Trigonal HfTi2C3 from first principles

This crystal was derived from HfSi2C3 (P3m1; itself made from SiC by substitution) by replacing Si by Ti.

How was it computed?
Our DFT code relaxed the cell in HSE06, with our DFT code's soft PAW datasets, plane waves to 420 eV, Gaussian smearing of 0.02 eV. That geometry also served for RPA@r2SCAN (VASP). A copy was also relaxed with r2SCAN (our DFT code).

Computing times, on virtual CPUs of a shared AMD EPYC server
Method | k-points | One run
HSE06 (our DFT code) | 10×10×3 | 68 s on 2 CPUs
HSE06 (VASP) | 5×5×2 | not given
r2SCAN (our DFT code) | 10×10×3 | 27 s on 1 CPU
GLLB-SC (GPAW) | 10×10×3 | not given
MS0 (VASP) | 10×10×3 | not given
DD-RSH-CAM (VASP) | 5×5×2 | not given
RPA@r2SCAN (VASP) | n/a | not given
One run is the wall time to compute the 6-atom cell from scratch, at fixed geometry with those k-points, plus any analysis of its bands, orbitals and charges, which differs between methods. One run of DD-RSH-CAM (VASP) leaves out the run for its permittivity. Semilocal runs correct the energies, forces and stresses of HSE06 (VASP) for a coarse k-mesh, and a single run's time leaves them out. The RPA's time for a cell covers about twenty starts of its program, on the primitive cell and several k-meshes, which count as one run.

The formation energy's elemental references include diamond-cubic C. The RPA's numerical error is about 5 meV per atom in a crystal with a clear gap and 15 in one without, or at times three times that, so it doesn't resolve smaller differences.

What does the calculation predict?
Method | Band gap (eV) | Formation energy (eV/atom) | Volume per atom (Å³) | Harmonic-mean electron mass (m_e)
HSE06 | 1.03 | −0.302 | 13.95 | n/a
r2SCAN | 0.63 | −0.395 | 14.05 | 0.563
RPA@r2SCAN | n/a | −0.195 | n/a | n/a

In HSE06 the gap is direct. PBEsol in our DFT code disagrees on the band gap, giving 0.29 eV. All-electron PBEsol in the program FLEUR disagrees on the band gap, giving 0.30 eV.

What is known of its stability?
At 0 K, PBEsol in our DFT code finds no imaginary vibration at the zone centre.

Where are the atoms?
The crystal is trigonal (P3m1). Its primitive cell in extended XYZ format, in Å:
6
Lattice="3.4135 0 0 -1.7067 2.9561 0 0 0 8.2962" pbc="T T T"
C 0 0 8.284
C 1.707 0.985 2.654
C 0 1.971 5.649
Ti 0 0 2.016
Ti 0 1.971 7.66
Hf 1.707 0.985 4.847

Hf has 4 C at 2.13 to 2.19 Å; Ti has 4 C at 2.01 to 2.07 Å.